Li5VSi2O8 (C2)

The starting structure is Materials Project mp-752704.

VASP relaxed the atoms and the lattice in PBE+U, with PBE PAW potentials (Li_sv, O, Si, V_pv), a 520 eV cutoff, Gaussian smearing of 0.05 eV, U = 3.25 eV on V d and 4×4×4 k-points along the computed cell's own vectors. r2SCAN was run once at that geometry, with no U, from the same starting spins. The spins are collinear and spin–orbit coupling is left out, so no moment has an orbital part. An atom's moment is the part within a sphere round it, so the atoms' moments needn't add up to the cell's. In a test, such moments on V to Ni lay typically 0.2 to 0.4 μB from measured ordered moments.

Computing times, on virtual CPUs of a shared Intel Xeon server
Method | k-points | Work | Runs | Total CPU time
PBE+U (VASP) | 4×4×4 | 1 cell of 16 atoms, relaxed | 2 | 8.1 min
r2SCAN (VASP) | 4×4×4 | 1 cell of 16 atoms, fixed geometry | 1 | 12 min
A total includes any relaxation, mostly from another method's geometry, and further runs for band edges, spin states, other properties or references, whose cells and meshes can differ.

The PBE+U formation energy is against the pure elements, each relaxed by the same method but with no U on V. It includes the fitted corrections of Wang et al. (2021) that the Materials Project uses: −0.687 eV for each O and −1.700 eV for each V. In a test on known compounds, such values lay typically 0.05 eV per atom from measured enthalpies, and over 0.18 in one case of ten. It doesn't show whether the crystal is stable against other compounds.

The crystal is monoclinic, C2 (No. 5), with a = 7.374 Å, b = 7.531 Å, c = 6.293 Å, β = 90.6°. These and the sites are of the conventional cell, and the computed one has 16 atoms.

Element | Site | Position | Spin moment in PBE+U (μB) | Spin moment in r2SCAN (μB)
Li | 4c | 0.1821, 0.9849, 0.2656 | 0.00 | 0.00
Li | 2a | 0, 0.6993, 0 | 0.00 | 0.00
Li | 2b | 0, 0.3289, 1/2 | 0.00 | 0.00
Li | 2b | 0, 0.6811, 1/2 | 0.00 | 0.00
O | 4c | 0.3040, 0, 0.5364 | 0.00 | 0.00
O | 4c | 0.1956, 0.4964, 0.0327 | 0.00 | 0.01
O | 4c | 0.0433, 0.1781, 0.7552 | 0.00 | 0.00
O | 4c | 0.4678, 0.3309, 0.2505 | 0.00 | 0.00
Si | 4c | 0.3243, 0.4939, 0.2568 | 0.00 | 0.00
V | 2a | 0, 0.3224, 0 | 1.88 | 1.83

Property | Method and value
Net spin moment of the 16-atom cell | PBE+U gives 2.00 μB, r2SCAN gives 2.00 μB
Formation energy | PBE+U gives −2.758 eV/atom
Volume | PBE+U gives 10.92 Å³ per atom

In PBE+U the state given has parallel spins, and a gap at the computed k-points. Its spins started with sizes of 3 μB on V. The crystal was relaxed from a start with parallel spins. No other order was tried, so the true one is left open. The relaxation kept the symmetry of the atoms and their starting spins. Any distortions of under 0.02 Å were then averaged out.